Computed properties of Ca5TaSb3O15 (P3m1)

This crystal was derived from Sr5Ta4O15 (P-3m1) by replacing 75% of the Ta by Sb in an ordered pattern, then replacing Sr by Ca.

VASP relaxed the cell in r2SCAN, with PBE PAW potentials (O, Ca_sv, Sb, Ta_pv), a 520 eV cutoff, Gaussian smearing of 0.02 eV. That geometry also served for the hybrid HSE06 (VASP). A copy was also relaxed with PBEsol (VASP).

Computing times, on virtual CPUs of a shared Intel Xeon server
Method | k-points | One run
r2SCAN (VASP) | 5×5×2 | 5.6 min on 2 CPUs
PBEsol (VASP) | 5×5×2 | 2.7 min on 2 CPUs
mBJ (VASP) | 5×5×2 | 6.2 min on 2 CPUs
TASK (VASP) | 5×5×2 | 24 min on 2 CPUs
TPSSh (VASP) | 3×3×1 | 5.4 min on 12 CPUs
HSE06 (VASP) | 3×3×1 | 6.6 min on 12 CPUs
One run is the wall time to compute the 24-atom cell from scratch, at fixed geometry with those k-points, plus any analysis of its bands, orbitals and charges, which differs between methods.

A machine-learned potential finds that this structure, once disturbed, distorts and gains at least 81 meV per atom. Spin-orbit coupling is left out of the properties listed below, though the crystal holds Sb.

The crystal is trigonal, P3m1 (No. 156), with a = 5.578 Å, c = 11.323 Å. Its sites are O 3d (0.5010, 0.0020, 0.0006), 3d (0.1616, 0.3233, 0.8072), 3d (0.3180, 0.1590, 0.1897), 3d (0.1746, 0.3492, 0.3902), 3d (0.3491, 0.1745, 0.6100); Ca 1a (0, 0, 0.0083), 1b (1/3, 2/3, 0.2385), 1c (2/3, 1/3, 0.7604), 1b (1/3, 2/3, 0.5443), 1c (2/3, 1/3, 0.4562); Sb 1a (0, 0, 0.3143), 1a (0, 0, 0.6867), 1c (2/3, 1/3, 0.1024); Ta 1b (1/3, 2/3, 0.8957).

Method | Band gap (eV) | Formation energy (eV/atom) | Volume per atom (Å³) | Harmonic-mean electron mass (m_e)
r2SCAN | 2.21 | −2.553 | 12.71 | 0.439
HSE06 | 3.18 | n/a | n/a | n/a
PBEsol | 1.50 | −2.388 | 12.70 | 0.412

In r2SCAN the gap is nearly direct; the valence edge is mainly O p; the conduction edge is mainly Sb s and O p.

At 0 K, the machine-learned potential MACE-MPA-0 finds it unstable, with imaginary vibration at the zone centre (down to 193i cm⁻¹).